Relaxed structures: MgPb2TeO6

The Mg and Te atoms of MgPb2TeO6 were arranged in different patterns on the sites that they share. All patterns used one cell of 20 atoms with 4 of these sites, and the atoms and the lattice relaxed.

MgPb2TeO6 (I4/mmm), relaxed in PBE (VASP):
{"group": "I4/mmm", "cell": {"a": 5.709, "c": 8.072}, "sites": [["Mg", "2a", 0, 0, 0], ["O", "4e", 0, 0, 0.2589], ["O", "8h", 0.241, 0.241, 0.5], ["Pb", "4d", 0, 0.5, 0.25], ["Te", "2b", 0, 0, 0.5]]}

MgPb2TeO6 (P4/mmm), P4/mmm order with 67% unlike pairs, relaxed in PBE (VASP):
{"group": "P4/mmm", "cell": {"a": 5.746, "c": 4.071}, "sites": [["Mg", "1a", 0, 0, 0], ["O", "1b", 0, 0, 0.5], ["O", "1d", 0.5, 0.5, 0.5], ["O", "4j", 0.2651, 0.2651, 0], ["Pb", "2e", 0, 0.5, 0.5], ["Te", "1c", 0.5, 0.5, 0]]}

MgPb2TeO6 (P4/mmm), P4/mmm order with 33% unlike pairs, relaxed in PBE (VASP):
{"group": "P4/mmm", "cell": {"a": 4.009, "c": 8.379}, "sites": [["Mg", "1c", 0.5, 0.5, 0], ["O", "2e", 0, 0.5, 0.5], ["O", "2f", 0, 0.5, 0], ["O", "2h", 0.5, 0.5, 0.2737], ["Pb", "2g", 0, 0, 0.1978], ["Te", "1d", 0.5, 0.5, 0.5]]}
